Pt3NiB2 (Cmcm)

Pt3NiB2 was built from Fe3NiB2 (Cmcm; itself made from Fe2B by substitution) by replacing Fe by Pt.

We optimised the atoms and lattice with plane-wave PBEsol in VASP, keeping the symmetry.

Computing times, on virtual CPUs of a shared Intel Xeon server
Method | k-points | One run
PBEsol (VASP) | 6×6×7 | not given
r2SCAN (GPAW) | 6×6×7 | 3.9 min on 8 CPUs
One run is the wall time to compute the 12-atom cell from scratch, at fixed geometry with those k-points, plus any analysis of its bands, orbitals and charges, which differs between methods.

The cell's proportions changed by 27% as it relaxed. A machine-learned potential finds that this structure, once disturbed, distorts and gains at least 71 meV per atom. The properties listed below are for a state with no moment on Ni. The density of states is a broadened average over interpolated bands, and can be 20% or more from the value at the Fermi level itself.

The crystal is orthorhombic, Cmcm (No. 63), with a = 6.900 Å, b = 8.077 Å, c = 5.166 Å. Its sites are B 8e (0.233, 0, 0); Pt 4c (0, 0.489, 1/4), 8g (0.203, 0.203, 1/4); Ni 4c (0, 0.086, 3/4).

Formation energy (eV/atom): PBEsol gives −0.075
Volume per atom (Å³): PBEsol gives 12.00
Density of states within 0.4 eV of E_F (states/eV per atom): PBEsol gives 0.44

It has no band gap in PBEsol, and the states at the Fermi level are mainly Pt d and Ni d. The machine-learned potential SevenNet-l3i5 has no result, as it relaxes the crystal to another structure.